Relaxed structures: CoNiSi4

Biaxial strain was applied to CoNiSi4 in the (11-20) plane. Positive strain is tensile. Indices refer to the conventional cell of the ordered crystal (R-3m). On the cubic axes of the simpler crystal in which Co and Ni aren't told apart, (11-20) is of the type {110}. The atoms and the rest of the lattice relaxed, so that the only stress is the imposed one.

CoNiSi4 (R-3m), -0.8% biaxial strain in the (11-20) plane, relaxed in PBE (VASP):
{"group": "C2/m", "cell": {"a": 6.533, "b": 3.825, "c": 12.557, "beta": 99.99}, "sites": [["Co", "4i", 0.1245, 0.5, 0.874], ["Ni", "4i", 0.1256, 0, 0.376], ["Si", "4i", 0.0595, 0, 0.182], ["Si", "4i", 0.0626, 0.5, 0.6918], ["Si", "4i", 0.1882, 0.5, 0.0611], ["Si", "4i", 0.1892, 0, 0.5642]]}

CoNiSi4 (R-3m), -1.6% biaxial strain in the (11-20) plane, relaxed in PBE (VASP):
{"group": "C2/m", "cell": {"a": 6.48, "b": 3.848, "c": 12.456, "beta": 99.99}, "sites": [["Co", "4i", 0.1243, 0.5, 0.874], ["Ni", "4i", 0.1259, 0, 0.376], ["Si", "4i", 0.0584, 0, 0.1817], ["Si", "4i", 0.0611, 0.5, 0.6913], ["Si", "4i", 0.1896, 0.5, 0.0616], ["Si", "4i", 0.1903, 0, 0.5646]]}

CoNiSi4 (R-3m), -2.4% biaxial strain in the (11-20) plane, relaxed in PBE (VASP):
{"group": "C2/m", "cell": {"a": 6.427, "b": 3.872, "c": 12.355, "beta": 99.99}, "sites": [["Co", "4i", 0.1241, 0.5, 0.8741], ["Ni", "4i", 0.1262, 0, 0.3759], ["Si", "4i", 0.0574, 0, 0.1815], ["Si", "4i", 0.0597, 0.5, 0.6909], ["Si", "4i", 0.1909, 0.5, 0.062], ["Si", "4i", 0.1915, 0, 0.5649]]}

CoNiSi4 (R-3m), -2.4% biaxial strain in the (11-20) plane, other dimensions held, relaxed in PBE (VASP):
{"group": "C2/m", "cell": {"a": 6.427, "b": 3.802, "c": 12.355, "beta": 99.99}, "sites": [["Co", "4i", 0.1244, 0.5, 0.874], ["Ni", "4i", 0.1258, 0, 0.376], ["Si", "4i", 0.0588, 0, 0.1821], ["Si", "4i", 0.0615, 0.5, 0.6913], ["Si", "4i", 0.1893, 0.5, 0.0615], ["Si", "4i", 0.1901, 0, 0.5645]]}
